Relaxed structures: CsO2

In CsO2, every O atom was replaced by N or S. Each began in the structure of CsO2, and the atoms and the lattice relaxed within its symmetry.

CsO2 (I4/mmm), relaxed in revPBE (SIESTA):
{"group": "I4/mmm", "cell": {"a": 4.511, "c": 7.565}, "sites": [["Cs", "2a", 0, 0, 0], ["O", "4e", 0, 0, 0.4098]]}

CsN2 (I4/mmm), relaxed in r2SCAN (our DFT code):
{"group": "I4/mmm", "cell": {"a": 4.609, "c": 7.297}, "sites": [["Cs", "2a", 0, 0, 0], ["N", "4e", 0, 0, 0.4209]]}

CsN2 (I4/mmm), relaxed in revPBE (SIESTA):
{"group": "I4/mmm", "cell": {"a": 4.729, "c": 7.425}, "sites": [["Cs", "2a", 0, 0, 0], ["N", "4e", 0, 0, 0.4189]]}

CsS2 (I4/mmm), unstable to distortion according to a learned potential, relaxed in r2SCAN (our DFT code):
{"group": "I4/mmm", "cell": {"a": 4.925, "c": 8.785}, "sites": [["Cs", "2a", 0, 0, 0], ["S", "4e", 0, 0, 0.3866]]}

CsS2 (I4/mmm), unstable to distortion according to a learned potential, relaxed in revPBE (SIESTA):
{"group": "I4/mmm", "cell": {"a": 5.098, "c": 9.289}, "sites": [["Cs", "2a", 0, 0, 0], ["S", "4e", 0, 0, 0.3902]]}

CsN2 (I4/mmm), held on the lattice of CsO2, relaxed in r2SCAN (our DFT code):
{"group": "I4/mmm", "cell": {"a": 4.369, "c": 7.241}, "sites": [["Cs", "2a", 0, 0, 0], ["N", "4e", 0, 0, 0.4203]]}

CsN2 (I4/mmm), held on the lattice of CsO2, relaxed in revPBE (SIESTA):
{"group": "I4/mmm", "cell": {"a": 4.511, "c": 7.566}, "sites": [["Cs", "2a", 0, 0, 0], ["N", "4e", 0, 0, 0.4204]]}
